Computed properties of HfZrSn2S4Se4 (C2/m)

HfZrSn2S4Se4 was built from HfSnS2Se2 (P2/m; itself made from SnSe2 by substitution) by replacing 50% of the Hf by Zr in an ordered pattern.

Method
We optimised the atoms and lattice with plane-wave PBE+D3(BJ) in VASP, keeping the symmetry. For comparison we relaxed it with the machine-learned potential PET-OMat-S+D3(BJ) and r2SCAN+rVV10 (VASP).

Computing times, on virtual CPUs of a shared server
Method | k-points | One run
PBE+D3(BJ) (VASP) | 4×4×4 | 3.1 min on 1 CPU
r2SCAN+rVV10 (VASP) | 4×4×4 | 3.6 min on 16 CPUs
PET-OMat-S+D3(BJ) | n/a | under 1 s on 1 CPU
One run is the wall time to compute the 12-atom cell from scratch, at fixed geometry with those k-points, plus any analysis of its bands, orbitals and charges, which differs between methods.

The formation energy's elemental references include the S8 molecule.

Structure
The crystal is monoclinic (C2/m). Its primitive cell in extended XYZ format, in Å:
12
Lattice="-5.9081 3.7099 -0.0941 5.9081 3.7099 0.0941 -0.0989 -3.7099 -6.4638" pbc="T T T"
S -1.476 0 -2.123
S -1.466 3.71 -2.102
S 1.377 3.71 -4.34
S 1.367 0 -4.362
Se 1.62 5.552 -1.058
Se 1.62 1.867 -1.058
Se -1.719 1.842 -5.406
Se -1.719 -1.842 -5.406
Sn -0.049 -1.855 -3.232
Sn -0.049 1.855 -3.232
Zr 0 0 0
Hf 0 3.71 0

Properties
Formation energy (eV/atom): PBE+D3(BJ) gives −0.896, PET-OMat-S+D3(BJ) gives −0.912
Volume per atom (Å³): PBE+D3(BJ) gives 23.61, PET-OMat-S+D3(BJ) gives 23.78, r2SCAN+rVV10 gives 24.51
Bulk modulus (GPa): PBE+D3(BJ) gives 36, PET-OMat-S+D3(BJ) gives 36, r2SCAN+rVV10 gives 33
Shear modulus (GPa): PBE+D3(BJ) gives 19, PET-OMat-S+D3(BJ) gives 21, r2SCAN+rVV10 gives 19

It has no band gap in PBE+D3(BJ).

Stability
At 0 K, PBE+D3(BJ) finds no imaginary vibration at the zone centre.